Relaxed structures: YSiGeNbS8

Biaxial strain was applied to YSiGeNbS8 in the (001) plane. Positive strain is tensile. Indices refer to the conventional cell of the ordered crystal (I-4m2). The atoms and the rest of the lattice relaxed, so that the only stress is the imposed one.

YSiGeNbS8 (I-4m2), -1% biaxial strain in the (001) plane, relaxed in LDA (VASP):
{"group": "I-4m2", "cell": {"a": 8.171, "c": 7.445}, "sites": [["Ge", "2d", 0, 0.5, 0.75], ["Nb", "2a", 0, 0, 0], ["S", "8i", 0, 0.1754, 0.2918], ["S", "8i", 0, 0.3056, 0.9566], ["Si", "2b", 0, 0, 0.5], ["Y", "2c", 0, 0.5, 0.25]]}

YSiGeNbS8 (I-4m2), -2% biaxial strain in the (001) plane, relaxed in LDA (VASP):
{"group": "I-4m2", "cell": {"a": 8.088, "c": 7.486}, "sites": [["Ge", "2d", 0, 0.5, 0.75], ["Nb", "2a", 0, 0, 0], ["S", "8i", 0, 0.1756, 0.2918], ["S", "8i", 0, 0.306, 0.9569], ["Si", "2b", 0, 0, 0.5], ["Y", "2c", 0, 0.5, 0.25]]}

YSiGeNbS8 (I-4m2), -3% biaxial strain in the (001) plane, relaxed in LDA (VASP):
{"group": "I-4m2", "cell": {"a": 8.006, "c": 7.528}, "sites": [["Ge", "2d", 0, 0.5, 0.75], ["Nb", "2a", 0, 0, 0], ["S", "8i", 0, 0.1757, 0.2918], ["S", "8i", 0, 0.3065, 0.9573], ["Si", "2b", 0, 0, 0.5], ["Y", "2c", 0, 0.5, 0.25]]}

YSiGeNbS8 (I-4m2), -3% biaxial strain in the (001) plane, other dimensions held, relaxed in LDA (VASP):
{"group": "I-4m2", "cell": {"a": 8.006, "c": 7.404}, "sites": [["Ge", "2d", 0, 0.5, 0.75], ["Nb", "2a", 0, 0, 0], ["S", "8i", 0, 0.1766, 0.2921], ["S", "8i", 0, 0.3055, 0.9566], ["Si", "2b", 0, 0, 0.5], ["Y", "2c", 0, 0.5, 0.25]]}
